Relaxed structures: Tl2InBiBr6

One point defect at a time was put into Tl2InBiBr6: Br interstitial; H interstitial; O interstitial. The perfect cell has 30 atoms. Its lattice was held, and the atoms relaxed.

Tl2InBiBr6 (R3), relaxed in PBEsol:
{"group": "R3", "cell": {"a": 7.94, "c": 20.703}, "sites": [["Bi", "3a", 0, 0, 0.6983], ["Br", "9b", 0.0049, 0.3988, 0.4405], ["Br", "9b", 0.0737, 0.7087, 0.2789], ["In", "3a", 0, 0, 0.202], ["Tl", "3a", 0, 0, 0.0005], ["Tl", "3a", 0, 0, 0.495]]}

A neutral Br interstitial in Tl2InBiBr6 (R3), 30-atom cell, relaxed in PBEsol:
31
Lattice="-7.9395 0 0 -3.9698 6.8758 0 0 0 -20.7031" pbc="T T T"
Br -7.381 6.807 -20.135
Br -6.498 2.893 -19.771
Br -10.156 4.195 -19.672
In -3.596 2.201 -17.65
Br -1.098 0.019 -17.573
Tl -7.668 4.78 -17.417
Br -5.616 0.41 -15.902
Br -4.903 4.164 -15.43
Br -1.581 2.59 -15.265
Bi -0.252 0.057 -14.928
Tl -3.957 2.43 -12.99
Br -10.406 5.311 -12.651
Br -6.363 6.328 -12.718
Br -7.258 2.068 -12.554
In -8.047 4.498 -11.378
Tl -4.082 6.8 -10.338
Br -1.778 2.896 -9.531
Br -5.821 3.924 -9.47
Br -8.707 6.727 -9.459
Bi -4.081 2.196 -7.853
Tl -8.069 4.494 -7.133
Br -2.6 0.487 -6.16
Br -6.279 1.745 -6.132
Br -3.367 4.312 -6.122
In -4.09 6.778 -4.317
Tl -4.084 2.14 -3.567
Br -9.646 6.255 -2.523
Br -8.902 2.149 -2.4
Br -5.631 4.88 -2.45
Bi -8.02 4.485 -0.838
Tl -4.034 6.818 -0.073

A neutral H interstitial in Tl2InBiBr6 (R3), 30-atom cell, spin-polarized, relaxed in PBEsol:
31
Lattice="-7.9395 0 0 -3.9698 6.8758 0 0 0 -20.7031" pbc="T T T"
Tl -3.972 6.87 -20.536
In -3.971 2.285 -19.727
Br -6.679 2.78 -19.255
Br -10.128 4.384 -19.255
Br -7.016 6.567 -19.256
Br -5.606 0.466 -16.18
Br -1.577 1.778 -16.181
Br -4.729 4.611 -16.18
Tl -7.941 4.577 -15.284
Bi -3.971 6.869 -14.704
Tl -3.971 2.285 -14.055
Br -7.222 2.213 -12.894
Br -10.346 5.137 -12.894
Br -6.253 6.38 -12.894
In -7.94 4.576 -10.97
Tl -3.971 6.868 -10.467
Br -4.892 0.075 -9.066
Br -1.596 2.59 -9.065
Br -5.423 4.187 -9.066
Bi -3.971 2.284 -7.461
Tl -7.941 4.576 -6.913
Br -2.608 0.467 -5.707
Br -6.226 2.013 -5.707
Br -3.078 4.373 -5.707
In -3.971 6.868 -4.088
Tl -3.971 2.284 -3.159
Br -8.766 2.316 -1.996
Br -5.571 4.989 -1.998
Br -9.482 6.42 -2
H -3.97 2.284 -0.817
Bi -7.94 4.576 -0.439

A neutral O interstitial in Tl2InBiBr6 (R3), 30-atom cell, relaxed in PBEsol:
31
Lattice="-7.9395 0 0 -3.9698 6.8758 0 0 0 -20.7031" pbc="T T T"
Tl -11.683 6.869 -20.198
In -4.369 2.562 -20.071
Br -3.327 0.26 -19.833
Br -2.488 4.034 -19.276
Br -6.598 2.761 -18.78
Br -5.415 0.347 -16.069
Br -1.347 1.821 -16.096
Br -4.671 4.67 -16.058
Tl -7.787 4.562 -14.993
Bi -7.775 0.008 -14.579
Tl -3.804 2.298 -14.013
Br -6.974 2.185 -12.765
Br -6.091 6.504 -12.774
Br -10.29 5.108 -12.746
In -7.771 4.626 -10.907
Tl -7.819 0.04 -10.322
Br -4.746 0.071 -9.058
Br -9.429 2.736 -9.109
Br -5.354 4.3 -8.978
Bi -3.82 2.299 -7.502
Tl -7.791 4.578 -6.763
Br -2.33 0.506 -5.972
Br -6.076 1.858 -5.751
Br -2.936 4.218 -5.552
In -11.728 6.736 -4.088
Br -6.543 5.13 -3.37
Tl -4.154 2.014 -3.183
Br -8.688 2.138 -1.843
Br -9.749 6.273 -1.796
O -5.25 3.248 -1.075
Bi -7.145 4.181 -0.953
